Relaxed structures: Ga2AlP3

In Ga2AlP3, every P atom was replaced by N, As or Sb. Each began in the structure of Ga2AlP3, and the atoms and the lattice relaxed within its symmetry.

Ga2AlP3 (P3m1), relaxed in PBEsol+D3(BJ) (GPAW):
{"group": "P3m1", "cell": {"a": 3.846, "c": 9.416}, "sites": [["Al", "1a", 0, 0, 0.0004], ["Ga", "1b", "1/3", "2/3", 0.3331], ["Ga", "1c", "2/3", "1/3", 0.6667], ["P", "1a", 0, 0, 0.7509], ["P", "1b", "1/3", "2/3", 0.0822], ["P", "1c", "2/3", "1/3", 0.4167]]}

Ga2AlSb3 (P3m1), relaxed in PBEsol+D3(BJ) (GPAW):
{"group": "P3m1", "cell": {"a": 4.288, "c": 10.498}, "sites": [["Al", "1a", 0, 0, 0.0002], ["Ga", "1b", "1/3", "2/3", 0.3341], ["Ga", "1c", "2/3", "1/3", 0.6658], ["Sb", "1a", 0, 0, 0.749], ["Sb", "1b", "1/3", "2/3", 0.0842], ["Sb", "1c", "2/3", "1/3", 0.4166]]}

Ga2AlAs3 (P3m1), held on the lattice of Ga2AlP3, relaxed in PBEsol (VASP):
{"group": "P3m1", "cell": {"a": 3.853, "c": 9.438}, "sites": [["Al", "1a", 0, 0, 0.0003], ["As", "1a", 0, 0, 0.7496], ["As", "1b", "1/3", "2/3", 0.0836], ["As", "1c", "2/3", "1/3", 0.4166], ["Ga", "1b", "1/3", "2/3", 0.3338], ["Ga", "1c", "2/3", "1/3", 0.6661]]}
